Relaxed structures: CdSnAs2

In CdSnAs2, a fraction x of the Sn atoms was replaced by Ge. Every composition used one cell of 16 atoms with 4 of these sites, and the atoms and the lattice relaxed.

CdSnAs2 (Fdd2), relaxed in r2SCAN (VASP):
{"group": "Fdd2", "cell": {"a": 8.7, "b": 8.705, "c": 12.014}, "sites": [["As", "16b", 0.0024, 0.2476, 0.875], ["Cd", "8a", 0, 0, 0.25], ["Sn", "8a", 0, 0, 0.75]]}

CdSnAs2 (Fdd2), relaxed in PBEsol (GPAW):
{"group": "Fdd2", "cell": {"a": 8.629, "b": 8.636, "c": 11.966}, "sites": [["As", "16b", 0.0005, 0.2495, 0.875], ["Cd", "8a", 0, 0, 0.25], ["Sn", "8a", 0, 0, 0.75]]}

CdSnAs2 (Fdd2), relaxed in MS-PBEl (VASP):
{"group": "Fdd2", "cell": {"a": 8.738, "b": 8.747, "c": 12.086}, "sites": [["As", "16b", 0.0015, 0.248, 0.875], ["Cd", "8a", 0, 0, 0.2504], ["Sn", "8a", 0, 0, 0.7497]]}

Cd4Sn3GeAs8 (C2), relaxed in PBEsol (GPAW):
{"group": "C2", "cell": {"a": 8.572, "b": 11.809, "c": 8.58, "beta": 90.0}, "sites": [["As", "4c", 0.001, 0.1244, 0.25], ["As", "4c", 0.0012, 0.6204, 0.2633], ["As", "4c", 0.2373, 0.3826, 0.4996], ["As", "4c", 0.2491, 0.8726, 0.0006], ["Cd", "2a", 0, 0.5013, 0], ["Cd", "2b", 0, 0.9982, 0.5], ["Cd", "4c", 0.2481, 0.75, 0.7457], ["Ge", "2b", 0, 0.5011, 0.5], ["Sn", "2a", 0, 0.9992, 0], ["Sn", "4c", 0.2486, 0.2501, 0.7451]]}

Cd4Sn3GeAs8 (C2), relaxed in MS-PBEl (VASP):
{"group": "C2", "cell": {"a": 8.672, "b": 11.914, "c": 8.686, "beta": 90.03}, "sites": [["As", "4c", 0.0013, 0.3745, 0.7494], ["As", "4c", 0.003, 0.8809, 0.2354], ["As", "4c", 0.2365, 0.1176, 0.9983], ["As", "4c", 0.2462, 0.6271, 0.501], ["Cd", "2a", 0, 0.5013, 0], ["Cd", "2b", 0, 0.0009, 0.5], ["Cd", "4c", 0.2474, 0.7514, 0.7561], ["Ge", "2a", 0, 0.9999, 0], ["Sn", "2b", 0, 0.4983, 0.5], ["Sn", "4c", 0.2498, 0.2483, 0.7524]]}

Cd4SnGe3As8 (C2), relaxed in PBEsol (GPAW):
{"group": "C2", "cell": {"a": 8.461, "b": 11.479, "c": 8.469, "beta": 90.01}, "sites": [["As", "4c", 0.0115, 0.3703, 0.751], ["As", "4c", 0.0138, 0.8744, 0.2374], ["As", "4c", 0.2382, 0.1227, 0.9886], ["As", "4c", 0.2499, 0.6327, 0.4863], ["Cd", "2a", 0, 0.5022, 0], ["Cd", "2b", 0, 0.9983, 0.5], ["Cd", "4c", 0.2481, 0.7501, 0.7533], ["Ge", "2a", 0, 0.9989, 0], ["Ge", "4c", 0.2483, 0.2498, 0.7553], ["Sn", "2b", 0, 0.5007, 0.5]]}

Cd4SnGe3As8 (C2), relaxed in MS-PBEl (VASP):
{"group": "C2", "cell": {"a": 8.562, "b": 11.592, "c": 8.546, "beta": 90.04}, "sites": [["As", "4c", 0.0128, 0.1315, 0.7499], ["As", "4c", 0.0144, 0.6244, 0.2644], ["As", "4c", 0.2381, 0.3774, 0.5107], ["As", "4c", 0.2472, 0.8672, 0.0189], ["Cd", "2a", 0, 0.4996, 0], ["Cd", "2b", 0, 0.9994, 0.5], ["Cd", "4c", 0.2472, 0.751, 0.7497], ["Ge", "2b", 0, 0.4992, 0.5], ["Ge", "4c", 0.2499, 0.249, 0.741], ["Sn", "2a", 0, 0.0008, 0]]}

CdGeAs2 (Fdd2), relaxed in r2SCAN (VASP):
{"group": "Fdd2", "cell": {"a": 8.465, "b": 8.472, "c": 11.289}, "sites": [["As", "16b", 0.0146, 0.2356, 0.875], ["Cd", "8a", 0, 0, 0.2497], ["Ge", "8a", 0, 0, 0.7503]]}
